ScAuGa (C2/m)

This crystal was modelled from ScAgGa (P-6m2) by replacing Ag by Au, then relaxing it anew from a structure of space group C2/m.

The geometry is from r2SCAN (VASP, 450 eV cutoff) under symmetry constraints. Values from PBEsol (GPAW) and the machine-learned potential PET-OMAD-S follow a separate relaxation.

Computing times, on virtual CPUs of a shared Intel Xeon server
Method | k-points | One run
r2SCAN (VASP) | 10×10×8 | not given
r2SCAN (GPAW) | 10×10×8 | 21 min on 8 CPUs
PBEsol (GPAW) | 10×10×8 | 5.9 min on 6 CPUs
TM (VASP) | 10×10×8 | not given
PET-OMAD-S | n/a | under 1 s on 1 CPU
One run is the wall time to compute the 6-atom cell from scratch, at fixed geometry with those k-points, plus any analysis of its bands, orbitals and charges, which differs between methods.

The density of states is a broadened average over interpolated bands, and can be 20% or more from the value at the Fermi level itself.

data_ScAuGa
_symmetry_space_group_name_H-M 'C2/m'
_symmetry_Int_Tables_number 12
_cell_length_a 10.069
_cell_length_b 4.355
_cell_length_c 6.664
_cell_angle_alpha 90
_cell_angle_beta 130.88
_cell_angle_gamma 90
loop_
_atom_site_label
_atom_site_fract_x
_atom_site_fract_y
_atom_site_fract_z
Sc1 0.0347 0 0.7941
Ga1 0.3417 0 0.39
Au1 0.6768 0 0.211

Method | Formation energy (eV/atom) | Volume per atom (Å³) | Bulk modulus (GPa) | Density of states at E_F (states/eV per atom)
r2SCAN | −0.784 | 18.41 | n/a | 0.38
PBEsol | −0.759 | 18.06 | n/a | 0.50
PET-OMAD-S | −0.756 | 17.89 | 104 | n/a

It has no band gap in r2SCAN.

A sample of this composition has been made, with a cell that fits Pnma (Heletta et al., 2019).

At 0 K, PET-OMAD-S finds no imaginary vibration in a supercell of 48 atoms. In r2SCAN another structure, of space group Imm2, lies 34 meV/atom lower.